Orthorhombic Ca3Zn9In2Ga from first principles

This crystal was built from CaZn3Ga (I4mm) by replacing 66.7% of the Ga by In in an ordered pattern.

The geometry is from r2SCAN (VASP, 450 eV cutoff) under symmetry constraints. Values from PBEsol (GPAW) and the machine-learned potential SevenNet-0 follow a separate relaxation.

Computing times, on virtual CPUs of a shared Intel Xeon server
Method | k-points | One run
r2SCAN (VASP) | 6×6×6 | not given
r2SCAN (GPAW) | 6×6×6 | 66 min on 8 CPUs
PBEsol (GPAW) | 6×6×6 | 20 min on 8 CPUs
SevenNet-0 | n/a | under 1 s on 1 CPU
One run is the wall time to compute the 15-atom cell from scratch, at fixed geometry with those k-points, plus any analysis of its bands, orbitals and charges, which differs between methods.

The density of states is a broadened average over interpolated bands, and can be 20% or more from the value at the Fermi level itself.

Property | Method and value
Formation energy (eV/atom) | r2SCAN gives −0.284, PBEsol gives −0.238, SevenNet-0 gives −0.275
Volume per atom (Å³) | r2SCAN gives 20.08, PBEsol gives 19.60, SevenNet-0 gives 20.64
Bulk modulus (GPa) | SevenNet-0 gives 50
Density of states within 0.4 eV of E_F (states/eV per atom) | r2SCAN gives 0.39, PBEsol gives 0.41

It has no band gap in r2SCAN.

At 0 K, SevenNet-0 finds a vibration that is very soft or unstable.

The crystal is orthorhombic (Fmm2). Its primitive cell in extended XYZ format, in Å:
15
Lattice="-4.3569 -4.3569 0 2.1784 2.1784 -5.3803 8.6026 -4.2457 0" pbc="T T T"
Ca 8.567 -4.211 -0.078
Ca 6.461 -2.104 -5.355
Ca -0.002 -4.355 -0.078
Zn 2.104 -6.461 -1.442
Zn 2.17 -2.17 -1.277
Zn 6.396 -6.396 -1.277
Zn 6.209 -4.302 -2.681
Zn 2.356 -4.264 -2.681
Zn 2.16 0.019 -2.493
Zn 4.302 -6.209 -2.681
Zn 4.264 -2.356 -2.681
Zn -0.019 -2.16 -2.493
In 8.566 -4.209 -4.017
In 4.357 0 -4.017
Ga 4.283 -4.283 -4.361